Relaxed structures: CaZrGa2Pb2

In CaZrGa2Pb2, every Ca atom was replaced by Sr, Ba or La. Each began in the structure of CaZrGa2Pb2, and the atoms and the lattice relaxed within its symmetry.

CaZrGa2Pb2 (Amm2), relaxed in PBE (VASP):
{"group": "Amm2", "cell": {"a": 4.323, "b": 4.383, "c": 16.174}, "sites": [["Ca", "2b", 0.5, 0, 0.0911], ["Ga", "2a", 0, 0, 0.5301], ["Ga", "2b", 0.5, 0, 0.4331], ["Pb", "2a", 0, 0, 0.255], ["Pb", "2b", 0.5, 0, 0.7757], ["Zr", "2a", 0, 0, 0.915]]}

BaZrGa2Pb2 (Amm2), held on the lattice of CaZrGa2Pb2, relaxed in PBE (VASP):
{"group": "Amm2", "cell": {"a": 4.323, "b": 4.383, "c": 16.173}, "sites": [["Ba", "2b", 0.5, 0, 0.0977], ["Ga", "2a", 0, 0, 0.5194], ["Ga", "2b", 0.5, 0, 0.4251], ["Pb", "2a", 0, 0, 0.2686], ["Pb", "2b", 0.5, 0, 0.7763], ["Zr", "2a", 0, 0, 0.9129]]}
